Relaxed structures: AlNbO4

Hydrostatic pressure was applied to AlNbO4. The atoms and the lattice relaxed at each pressure.

AlNbO4 (P-4m2), at 5 GPa, relaxed in PBE (VASP):
{"group": "P-4m2", "cell": {"a": 3.382, "c": 5.139}, "sites": [["Al", "1c", 0.5, 0.5, 0.5], ["Nb", "1a", 0, 0, 0], ["O", "2g", 0, 0.5, 0.1697], ["O", "2g", 0, 0.5, 0.6691]]}

AlNbO4 (P-4m2), at 10 GPa, relaxed in PBE (VASP):
{"group": "P-4m2", "cell": {"a": 3.363, "c": 5.074}, "sites": [["Al", "1c", 0.5, 0.5, 0.5], ["Nb", "1a", 0, 0, 0], ["O", "2g", 0, 0.5, 0.1737], ["O", "2g", 0, 0.5, 0.671]]}

AlNbO4 (P-4m2), at 20 GPa, relaxed in PBE (VASP):
{"group": "P-4m2", "cell": {"a": 3.329, "c": 4.969}, "sites": [["Al", "1c", 0.5, 0.5, 0.5], ["Nb", "1a", 0, 0, 0], ["O", "2g", 0, 0.5, 0.1803], ["O", "2g", 0, 0.5, 0.6743]]}
